Relaxed structures: Th3As4

The amount of Bi in Th3As4 was varied, by putting it in place of one As atom in cells of 28 and 14 atoms. In each cell the atoms and the lattice relaxed.

Th3As4 (I-43d), relaxed in HSE06 (VASP):
{"group": "I-43d", "cell": {"a": 8.854}, "sites": [["As", "16c", 0.0792, 0.4208, 0.5792], ["Th", "12b", 0, 0.25, 0.875]]}

Bi substituting for As in Th3As4 (I-43d), 6.25% Bi, relaxed in HSE06 (VASP):
{"group": "R3", "cell": {"a": 12.565, "c": 15.491}, "sites": [["As", "3a", 0, 0, 0.0793], ["As", "3a", 0, 0, 0.3291], ["As", "3a", 0, 0, 0.5783], ["As", "9b", 0.1132, 0.385, 0.8086], ["As", "9b", 0.114, 0.7263, 0.5543], ["As", "9b", 0.1151, 0.3856, 0.3071], ["As", "9b", 0.1161, 0.7279, 0.0579], ["Bi", "3a", 0, 0, 0.8294], ["Th", "9b", 0.0414, 0.8342, 0.2084], ["Th", "9b", 0.0432, 0.2089, 0.4589], ["Th", "9b", 0.0437, 0.8276, 0.7029], ["Th", "9b", 0.0445, 0.215, 0.9632]]}

Bi substituting for As in Th3As4 (I-43d), 6.25% Bi, relaxed in PBEsol (VASP):
{"group": "R3", "cell": {"a": 12.458, "c": 15.382}, "sites": [["As", "3a", 0, 0, 0.0791], ["As", "3a", 0, 0, 0.3295], ["As", "3a", 0, 0, 0.5785], ["As", "9b", 0.1128, 0.384, 0.8089], ["As", "9b", 0.1152, 0.7271, 0.0587], ["As", "9b", 0.1159, 0.3862, 0.307], ["As", "9b", 0.116, 0.7253, 0.5532], ["Bi", "3a", 0, 0, 0.8295], ["Th", "9b", 0.0411, 0.8342, 0.2086], ["Th", "9b", 0.0423, 0.2088, 0.4588], ["Th", "9b", 0.0444, 0.2157, 0.9641], ["Th", "9b", 0.0446, 0.8276, 0.7017]]}

Bi substituting for As in Th3As4 (I-43d), 6.25% Bi, relaxed in r2SCAN (VASP):
{"group": "R3", "cell": {"a": 12.632, "c": 15.584}, "sites": [["As", "3a", 0, 0, 0.0777], ["As", "3a", 0, 0, 0.3274], ["As", "3a", 0, 0, 0.5766], ["As", "9b", 0.1145, 0.3842, 0.8089], ["As", "9b", 0.115, 0.7285, 0.5551], ["As", "9b", 0.116, 0.3845, 0.3076], ["As", "9b", 0.1169, 0.7298, 0.0585], ["Bi", "3a", 0, 0, 0.8285], ["Th", "9b", 0.0416, 0.8344, 0.2082], ["Th", "9b", 0.0432, 0.2089, 0.4588], ["Th", "9b", 0.0437, 0.8275, 0.703], ["Th", "9b", 0.0442, 0.2149, 0.963]]}

Bi substituting for As in Th3As4 (I-43d), 12.5% Bi, relaxed in HSE06 (VASP):
{"group": "R3", "cell": {"a": 12.597, "c": 7.825}, "sites": [["As", "3a", 0, 0, 0.1573], ["As", "9b", 0.0515, 0.6039, 0.9504], ["As", "9b", 0.0566, 0.4493, 0.4443], ["Bi", "3a", 0, 0, 0.6599], ["Th", "9b", 0.1618, 0.4519, 0.0724], ["Th", "9b", 0.1636, 0.7125, 0.5938]]}

Bi substituting for As in Th3As4 (I-43d), 12.5% Bi, relaxed in PBEsol (VASP):
{"group": "R3", "cell": {"a": 12.5, "c": 7.775}, "sites": [["As", "3a", 0, 0, 0.1584], ["As", "9b", 0.0518, 0.6042, 0.9507], ["As", "9b", 0.0582, 0.275, 0.7769], ["Bi", "3a", 0, 0, 0.6602], ["Th", "9b", 0.1615, 0.4512, 0.0714], ["Th", "9b", 0.1631, 0.7123, 0.5948]]}

Bi substituting for As in Th3As4 (I-43d), 12.5% Bi, relaxed in r2SCAN (VASP):
{"group": "R3", "cell": {"a": 12.665, "c": 7.877}, "sites": [["As", "3a", 0, 0, 0.1543], ["As", "9b", 0.0508, 0.6023, 0.9509], ["As", "9b", 0.0552, 0.4497, 0.4458], ["Bi", "3a", 0, 0, 0.6583], ["Th", "9b", 0.1619, 0.4518, 0.0723], ["Th", "9b", 0.1636, 0.7123, 0.5934]]}
